Relaxed structures: Fe3NiB4

Biaxial strain was applied to Fe3NiB4 in the (010) plane. Positive strain is tensile. Indices refer to the conventional cell of the ordered crystal (Imm2). On the tetragonal axes of the simpler crystal in which Fe and Ni aren't told apart, (010) is of the type {100}. The atoms and the rest of the lattice relaxed, so that the only stress is the imposed one.

Fe3NiB4 (Imm2), -1.2% biaxial strain in the (010) plane, spin-polarized, relaxed in PBEsol (VASP):
{"group": "Imm2", "cell": {"a": 2.877, "b": 2.949, "c": 14.487}, "sites": [["B", "2a", 0, 0, 0.3383], ["B", "2a", 0, 0, 0.6604], ["B", "2b", 0, 0.5, 0.0889], ["B", "2b", 0, 0.5, 0.4119], ["Fe", "2a", 0, 0, 0.1955], ["Fe", "2a", 0, 0, 0.8056], ["Fe", "2b", 0, 0.5, 0.5532], ["Ni", "2b", 0, 0.5, 0.9462]]}

Fe3NiB4 (Imm2), +1.2% biaxial strain in the (010) plane, spin-polarized, relaxed in PBEsol (VASP):
{"group": "Imm2", "cell": {"a": 2.877, "b": 2.947, "c": 14.839}, "sites": [["B", "2a", 0, 0, 0.0879], ["B", "2a", 0, 0, 0.4106], ["B", "2b", 0, 0.5, 0.3403], ["B", "2b", 0, 0.5, 0.6619], ["Fe", "2a", 0, 0, 0.9466], ["Fe", "2b", 0, 0.5, 0.1944], ["Fe", "2b", 0, 0.5, 0.8046], ["Ni", "2a", 0, 0, 0.5536]]}

Fe3NiB4 (Imm2), +2.4% biaxial strain in the (010) plane, spin-polarized, relaxed in PBEsol (VASP):
{"group": "Imm2", "cell": {"a": 2.843, "b": 2.982, "c": 15.015}, "sites": [["B", "2a", 0, 0, 0.3407], ["B", "2a", 0, 0, 0.6623], ["B", "2b", 0, 0.5, 0.0877], ["B", "2b", 0, 0.5, 0.4103], ["Fe", "2a", 0, 0, 0.1944], ["Fe", "2a", 0, 0, 0.8047], ["Fe", "2b", 0, 0.5, 0.9464], ["Ni", "2b", 0, 0.5, 0.5535]]}

Fe3NiB4 (Imm2), +2.4% biaxial strain in the (010) plane, other dimensions held, spin-polarized, relaxed in PBEsol (VASP):
{"group": "Imm2", "cell": {"a": 2.912, "b": 2.982, "c": 15.015}, "sites": [["B", "2a", 0, 0, 0.0881], ["B", "2a", 0, 0, 0.4103], ["B", "2b", 0, 0.5, 0.3409], ["B", "2b", 0, 0.5, 0.6615], ["Fe", "2a", 0, 0, 0.9463], ["Fe", "2b", 0, 0.5, 0.1942], ["Fe", "2b", 0, 0.5, 0.8048], ["Ni", "2a", 0, 0, 0.5538]]}
